Crystal record: Sc4SeS4 (C2/m)

The starting structure is a calculated one from the Alexandria database (agm006033452).

Structure relaxed by r2SCAN in the program VASP. Relaxed separately: PBEsol (VASP) and the machine-learned potential PET-MAD-S 1.6.

Computing times, on virtual CPUs of a shared AMD EPYC server
Method | k-points | One run
r2SCAN (VASP) | 9×9×9 | 3.5 min on 16 CPUs
PBEsol (VASP) | 9×9×9 | 3.2 min on 8 CPUs
v2-sregTM (VASP) | 9×9×9 | 4.3 min on 8 CPUs
PET-MAD-S 1.6 | n/a | under 1 s on 1 CPU
One run is the wall time to compute the 9-atom cell from scratch, at fixed geometry with those k-points, plus any analysis of its bands, orbitals and charges, which differs between methods.

The formation energy's elemental references include the S8 molecule. The density of states is a broadened average over interpolated bands, and can be 20% or more from the value at the Fermi level itself.

The crystal is monoclinic (C2/m). Its primitive cell in POSCAR format:
Sc4SeS4
1.0
0 -3.7161 0
-6.2243 1.858 -0.0087
-1.6 1.858 -7.9357
S Sc Se
4 4 1
Direct
0.7962 0.3958 0.1967
0.2038 0.6042 0.8033
0.6043 0.8142 0.3943
0.3957 0.1858 0.6057
0.7905 0.8943 0.6868
0.2095 0.1057 0.3132
0.6013 0.3165 0.8862
0.3987 0.6835 0.1138
0 0 0

At 0 K, PET-MAD-S 1.6 finds no imaginary vibration in a supercell of 36 atoms.

Property | Method and value
Formation energy (eV/atom) | r2SCAN gives −2.135, PBEsol gives −1.945, PET-MAD-S 1.6 gives −2.148
Volume per atom (Å³) | r2SCAN gives 20.39, PBEsol gives 19.55, PET-MAD-S 1.6 gives 20.43
Bulk modulus (GPa) | PET-MAD-S 1.6 gives 68
Density of states at E_F (states/eV per atom) | r2SCAN gives 0.45, PBEsol gives 0.42

It has no band gap in r2SCAN, and the states at the Fermi level are mainly Sc d.